KInSTe (Cc)

This crystal was modelled from AgInSTe (Cc) by replacing Ag by K.

How was it computed?
The geometry is from HSE06 (our DFT code, 420 eV cutoff) under symmetry constraints. Values from r2SCAN (our DFT code), r2SCAN+SOC (our DFT code) and the machine-learned potential MACE-MPA-0 follow a separate relaxation.

Computing times, on virtual CPUs of a shared AMD EPYC server
Method | k-points | One run
HSE06 (our DFT code) | 3×3×3 | 1.7 min on 1 CPU
r2SCAN (our DFT code) | 4×4×4 | 85 s on 1 CPU
r2SCAN+SOC (our DFT code) | 4×4×4 | 69 s on 2 CPUs
sX-LDA (VASP) | 3×3×3 | not given
MACE-MPA-0 | n/a | under 1 s on 1 CPU
One run is the wall time to compute the 8-atom cell from scratch, at fixed geometry with those k-points, plus any analysis of its bands, orbitals and charges, which differs between methods. Semilocal runs correct the energies, forces and stresses of HSE06 (our DFT code) and sX-LDA (VASP) for a coarse k-mesh, and a single run's time leaves them out.

The cell's proportions changed by 64% as it relaxed. The formation energy's elemental references include the S8 molecule. The HSE06 k-mesh is coarse, which can put its gap about 0.05 eV off.

Where are the atoms?
data_KInSTe
_symmetry_space_group_name_H-M 'Cc'
_symmetry_Int_Tables_number 9
_cell_length_a 9.853
_cell_length_b 10.339
_cell_length_c 7.023
_cell_angle_alpha 90
_cell_angle_beta 128.56
_cell_angle_gamma 90
loop_
_atom_site_label
_atom_site_fract_x
_atom_site_fract_y
_atom_site_fract_z
S1 0.1262 0.4154 0.4763
K1 0.4662 0.6491 0.4929
In1 0.0361 0.3849 0.0626
Te1 0.1998 0.1494 0.127

In has 2 S at 2.47 and 2 Te at 2.80 Å.

What is known of its stability?
At 0 K, HSE06 finds no imaginary vibration at the zone centre, though MACE-MPA-0 finds a vibration that is very soft or unstable.

What does the calculation predict?
Property | HSE06 | r2SCAN | r2SCAN+SOC | MACE-MPA-0
Band gap (eV) | 2.51 | 2.07 | 1.99 | n/a
Formation energy (eV/atom) | −0.925 | −0.998 | −0.996 | −0.815
Volume per atom (Å³) | 34.96 | 34.38 | 34.37 | 35.96
Bulk modulus (GPa) | n/a | n/a | n/a | 20
Harmonic-mean electron mass (m_e) | n/a | 0.323 | 0.323 | n/a
Harmonic-mean hole mass (m_e) | n/a | 0.72 | 0.73 | n/a
Shear modulus (GPa) | n/a | n/a | n/a | 8

In HSE06 the gap is direct.